YInScAlN4 (P2/m)

This crystal was modelled from Y2ScAlN4 (P2/m; itself made from ScN by substitution) by replacing 50% of the Y by In in an ordered pattern.

Method
We optimised the atoms and lattice with plane-wave PBE in VASP, keeping the symmetry. We then ran G0W0@PBEsol (VASP) on the result. For comparison we relaxed it with the machine-learned potential PET-OMat-S+D3(BJ).

Computing times, on virtual CPUs of a shared server
Method | k-points | One run
PBE (VASP) | 5×8×5 | 1.8 min on 1 CPU
r2SCAN (VASP) | 5×8×5 | 3.7 min on 1 CPU
r2SCAN0 (VASP) | 3×4×3 | 4 min on 6 CPUs
G0W0@PBEsol (VASP) | 2×4×2 | 7.2 min on 16 CPUs
PET-OMat-S+D3(BJ) | n/a | under 1 s on 1 CPU
One run is the wall time to compute the 8-atom cell from scratch, at fixed geometry with those k-points, plus any analysis of its bands, orbitals and charges, which differs between methods.

The G0W0@PBEsol k-mesh misses a band edge, which was reached by a step of 0.09 eV along the PBE bands.

Properties
Property | Method and value
Band gap (eV) | PBE gives 1.51, G0W0@PBEsol gives 2.45
Formation energy (eV/atom) | PBE gives −1.017, PET-OMat-S+D3(BJ) gives −1.227
Volume per atom (Å³) | PBE gives 11.90, PET-OMat-S+D3(BJ) gives 11.58
Mean static permittivity | PBE gives 44.0
Bulk modulus (GPa) | PBE gives 183, PET-OMat-S+D3(BJ) gives 187
Mean electronic permittivity | PBE gives 8.54

In PBE the gap is nearly direct; the valence edge is mainly N p; the conduction edge is mainly Sc d and Y d. The hybrid r2SCAN0 in the program VASP disagrees on the band gap, giving 3.69 eV.

Stability
At 0 K, PBE finds no imaginary vibration at the zone centre.

Structure
The crystal is monoclinic (P2/m). Its primitive cell in POSCAR format:
YInScAlN4
1.0
1.843 0 -5.33
0 -3.2664 0
-5.4768 0 0.0199
N Al Sc In Y
4 1 1 1 1
Direct
0.2262 0 0.7568
0.7749 0.5 0.7645
0.2251 0.5 0.2355
0.7738 0 0.2432
0 0 0
0 0.5 0.5
0.5 0.5 0
0.5 0 0.5